Orthorhombic La2ScS3 from first principles

La2ScS3 was derived from LaS (Fm-3m) by replacing 33.3% of the La by Sc in an ordered pattern.

Method
VASP relaxed the cell in PBEsol, with PBE PAW potentials (S, Sc_sv, La), a 450 eV cutoff, Gaussian smearing of 0.1 eV. A copy was also relaxed with the machine-learned potential SevenNet-l3i5.

Computing times, on virtual CPUs of a shared server
Method | k-points | One run
PBEsol (VASP) | 9×9×9 | 3.8 min on 1 CPU
SCAN (VASP) | 9×9×9 | 3.8 min on 2 CPUs
SevenNet-l3i5 | n/a | under 1 s on 1 CPU
One run is the wall time to compute the 6-atom cell from scratch, at fixed geometry with those k-points, plus any analysis of its bands, orbitals and charges, which differs between methods.

The formation energy's elemental references include the S8 molecule. The plasma energy is the unscreened one, from the bands' slopes on the Fermi surface, which was sampled on a fine grid of its own, and not on the k-mesh. It is not the plasmon's energy, which is shifted by transitions between bands. Among metals that have been measured, Drude fits to optical data mostly come within 10% of such values for simple and noble metals. They are up to about 40% lower for transition metals and their compounds, and lower still for strongly correlated ones. The mean over directions is a root mean square. The product ρλ of resistivity and mean free path follows from the Fermi surface alone, which was sampled on a fine grid of its own, and not on the k-mesh. It assumes one mean free path λ for all electrons, and gives neither ρ nor λ by itself. The smaller it is, the less resistivity a thin film's or wire's surfaces add. As a guide to real films it is rough: among metals that have been measured, fits to resistivity against thickness match it for some, and are larger for most, at times tenfold. The mean over directions is a harmonic one.

Structure
The crystal is orthorhombic, Immm (No. 71), with a = 3.913 Å, b = 5.659 Å, c = 11.938 Å. Its sites are S 2d (0, 1/2, 0), 4j (1/2, 0, 0.1477); Sc 2a (0, 0, 0); La 4i (0, 0, 0.3284).

Properties
Property | Method and value
Formation energy (eV/atom) | PBEsol gives −2.087, SevenNet-l3i5 gives −2.034
Volume per atom (Å³) | PBEsol gives 22.03, SevenNet-l3i5 gives 22.74
Drude plasma energy (mean over directions), in eV | PBEsol gives 5.42
Resistivity times mean free path, ρλ (mean over directions), in 10⁻¹⁶ Ω m² | PBEsol gives 11.4

It has no band gap in PBEsol, and the states at the Fermi level are mainly Sc d and La d.

Stability
At 0 K, SevenNet-l3i5 finds no imaginary vibration in a supercell of 48 atoms. Its PBEsol energy of mixing from LaS and ScS in the Fm-3m structure is +74 meV/atom.